Relaxed structures: Mg5Zn2O7

The amount of Cu in Mg5Zn2O7 was varied, by putting it in place of one Mg atom (site 1 of 3) in cells of 28 and 14 atoms. In each cell the atoms and the lattice relaxed.

Cu substituting for Mg (site 1 of 3) in Mg5Zn2O7 (C2/m), 10% Cu, spin-polarized, relaxed in PBE (VASP):
28
Lattice="-5.0373 1.584 -0.0308 -0.0781 6.0773 -0.0315 0.8318 3.074 -9.0032" pbc="T T T"
O -4.166 9.105 -9.017
Mg -2.84 4.617 -8.399
Mg -2.842 7.668 -8.375
O -1.48 6.131 -7.778
O -1.486 9.166 -7.79
Mg -0.106 4.586 -7.115
Mg -0.121 7.623 -7.141
O -3.77 4.643 -6.493
O -3.812 7.675 -6.494
Zn -2.361 3.093 -5.787
Zn -2.393 6.134 -5.823
O -0.956 4.577 -5.175
O -0.996 7.622 -5.19
Mg 0.39 3.061 -4.51
Mg 0.355 6.096 -4.538
O -3.308 3.131 -3.888
O -3.345 6.163 -3.89
Zn -1.897 4.6 -3.238
Zn -1.954 7.64 -3.227
O -0.455 3.05 -2.561
O -0.535 6.087 -2.579
Mg -4.177 3.113 -1.957
Mg -4.169 6.162 -1.933
O -2.858 1.68 -1.321
O -2.769 4.63 -1.289
Mg -1.401 3.063 -0.683
Cu -1.434 6.096 -0.682
O -0.046 1.497 -0.014

Cu substituting for Mg (site 1 of 3) in Mg5Zn2O7 (C2/m), 20% Cu, spin-polarized, relaxed in PBE (VASP):
14
Lattice="0 -3.0605 0 5.035 1.5302 0.0634 -0.801 0 8.9122" pbc="T T T"
O 0.108 -1.53 0.053
Mg 1.419 0 0.639
O 2.825 -1.53 1.251
Mg 4.168 0 1.913
O 0.481 0 2.538
Zn 1.851 -1.53 3.23
O 3.279 0 3.857
Mg 4.62 -1.53 4.513
O 0.889 -1.53 5.105
Zn 2.325 0 5.799
O 3.741 -1.53 6.476
Mg 0.072 -1.53 7.056
O 1.386 0 7.631
Cu 2.874 -1.53 8.314
